Relaxed structures: ZrPdNiSn

In ZrPdNiSn, one Zr atom in 8 was replaced by Nb, Hf or Ta. All runs used one cell of 32 atoms, in which the atoms and the lattice relaxed.

ZrPdNiSn (F-43m), relaxed in r2SCAN+rVV10:
{"group": "F-43m", "cell": {"a": 6.423}, "sites": [["Ni", "4d", 0.25, 0.25, 0.75], ["Pd", "4c", 0.25, 0.25, 0.25], ["Sn", "4b", 0, 0, 0.5], ["Zr", "4a", 0, 0, 0]]}

Nb substituting for Zr in ZrPdNiSn (F-43m), 1 in 8, relaxed in r2SCAN:
{"group": "F-43m", "cell": {"a": 12.875}, "sites": [["Nb", "4a", 0, 0, 0], ["Ni", "16e", 0.1137, 0.1137, 0.1137], ["Ni", "16e", 0.1242, 0.1242, 0.6242], ["Pd", "16e", 0.1255, 0.1255, 0.8745], ["Pd", "16e", 0.126, 0.126, 0.374], ["Sn", "4c", 0.25, 0.25, 0.25], ["Sn", "4d", 0.25, 0.25, 0.75], ["Sn", "24f", 0, 0, 0.2506], ["Zr", "4b", 0, 0, 0.5], ["Zr", "24g", 0.0009, 0.25, 0.25]]}

Nb substituting for Zr in ZrPdNiSn (F-43m), 1 in 8, relaxed in PBEsol:
{"group": "F-43m", "cell": {"a": 12.793}, "sites": [["Nb", "4a", 0, 0, 0], ["Ni", "16e", 0.1143, 0.1143, 0.1143], ["Ni", "16e", 0.1244, 0.1244, 0.6244], ["Pd", "16e", 0.1254, 0.1254, 0.8746], ["Pd", "16e", 0.1257, 0.1257, 0.3743], ["Sn", "4c", 0.25, 0.25, 0.25], ["Sn", "4d", 0.25, 0.25, 0.75], ["Sn", "24f", 0, 0, 0.2505], ["Zr", "4b", 0, 0, 0.5], ["Zr", "24g", 0.0011, 0.25, 0.25]]}

Nb substituting for Zr in ZrPdNiSn (F-43m), 1 in 8, relaxed in r2SCAN+rVV10:
{"group": "F-43m", "cell": {"a": 12.828}, "sites": [["Nb", "4a", 0, 0, 0], ["Ni", "16e", 0.1145, 0.1145, 0.1145], ["Ni", "16e", 0.1245, 0.1245, 0.6245], ["Pd", "16e", 0.1253, 0.1253, 0.8747], ["Pd", "16e", 0.1258, 0.1258, 0.3742], ["Sn", "4c", 0.25, 0.25, 0.25], ["Sn", "4d", 0.25, 0.25, 0.75], ["Sn", "24f", 0, 0, 0.2505], ["Zr", "4b", 0, 0, 0.5], ["Zr", "24g", 0.0009, 0.25, 0.25]]}

Hf substituting for Zr in ZrPdNiSn (F-43m), 1 in 8, relaxed in r2SCAN:
{"group": "F-43m", "cell": {"a": 12.884}, "sites": [["Hf", "4a", 0, 0, 0], ["Ni", "16e", 0.1233, 0.1233, 0.1233], ["Ni", "16e", 0.1257, 0.1257, 0.6257], ["Pd", "16e", 0.1227, 0.1227, 0.8773], ["Pd", "16e", 0.1256, 0.1256, 0.3744], ["Sn", "4c", 0.25, 0.25, 0.25], ["Sn", "4d", 0.25, 0.25, 0.75], ["Sn", "24f", 0, 0, 0.2509], ["Zr", "4b", 0, 0, 0.5], ["Zr", "24g", 0.0006, 0.25, 0.75]]}

Hf substituting for Zr in ZrPdNiSn (F-43m), 1 in 8, relaxed in PBEsol:
{"group": "F-43m", "cell": {"a": 12.804}, "sites": [["Hf", "4a", 0, 0, 0], ["Ni", "16e", 0.1233, 0.1233, 0.1233], ["Ni", "16e", 0.1256, 0.1256, 0.6256], ["Pd", "16e", 0.1231, 0.1231, 0.8769], ["Pd", "16e", 0.1255, 0.1255, 0.3745], ["Sn", "4c", 0.25, 0.25, 0.25], ["Sn", "4d", 0.25, 0.25, 0.75], ["Sn", "24f", 0, 0, 0.251], ["Zr", "4b", 0, 0, 0.5], ["Zr", "24g", 0.0004, 0.25, 0.75]]}

Hf substituting for Zr in ZrPdNiSn (F-43m), 1 in 8, relaxed in r2SCAN+rVV10:
{"group": "F-43m", "cell": {"a": 12.836}, "sites": [["Hf", "4a", 0, 0, 0], ["Ni", "16e", 0.1235, 0.1235, 0.1235], ["Ni", "16e", 0.1258, 0.1258, 0.6258], ["Pd", "16e", 0.1227, 0.1227, 0.8773], ["Pd", "16e", 0.1255, 0.1255, 0.3745], ["Sn", "4c", 0.25, 0.25, 0.25], ["Sn", "4d", 0.25, 0.25, 0.75], ["Sn", "24f", 0, 0, 0.2509], ["Zr", "4b", 0, 0, 0.5], ["Zr", "24g", 0.0006, 0.25, 0.75]]}

Ta substituting for Zr in ZrPdNiSn (F-43m), 1 in 8, relaxed in r2SCAN:
{"group": "F-43m", "cell": {"a": 12.875}, "sites": [["Ni", "16e", 0.1133, 0.1133, 0.1133], ["Ni", "16e", 0.1253, 0.1253, 0.6253], ["Pd", "16e", 0.1225, 0.1225, 0.8775], ["Pd", "16e", 0.1266, 0.1266, 0.3734], ["Sn", "4c", 0.25, 0.25, 0.25], ["Sn", "4d", 0.25, 0.25, 0.75], ["Sn", "24f", 0, 0, 0.252], ["Ta", "4a", 0, 0, 0], ["Zr", "4b", 0, 0, 0.5], ["Zr", "24g", 0.0001, 0.25, 0.25]]}

Ta substituting for Zr in ZrPdNiSn (F-43m), 1 in 8, relaxed in PBEsol:
{"group": "F-43m", "cell": {"a": 12.795}, "sites": [["Ni", "16e", 0.1139, 0.1139, 0.1139], ["Ni", "16e", 0.1254, 0.1254, 0.6254], ["Pd", "16e", 0.1227, 0.1227, 0.8773], ["Pd", "16e", 0.1264, 0.1264, 0.3736], ["Sn", "4c", 0.25, 0.25, 0.25], ["Sn", "4d", 0.25, 0.25, 0.75], ["Sn", "24f", 0, 0, 0.2521], ["Ta", "4a", 0, 0, 0], ["Zr", "4b", 0, 0, 0.5], ["Zr", "24g", 0.0003, 0.25, 0.25]]}

Ta substituting for Zr in ZrPdNiSn (F-43m), 1 in 8, relaxed in r2SCAN+rVV10:
{"group": "F-43m", "cell": {"a": 12.828}, "sites": [["Ni", "16e", 0.1139, 0.1139, 0.1139], ["Ni", "16e", 0.1254, 0.1254, 0.6254], ["Pd", "16e", 0.1225, 0.1225, 0.8775], ["Pd", "16e", 0.1265, 0.1265, 0.3735], ["Sn", "4c", 0.25, 0.25, 0.25], ["Sn", "4d", 0.25, 0.25, 0.75], ["Sn", "24f", 0, 0, 0.2519], ["Ta", "4a", 0, 0, 0], ["Zr", "4b", 0, 0, 0.5], ["Zr", "24g", 0.0001, 0.25, 0.25]]}
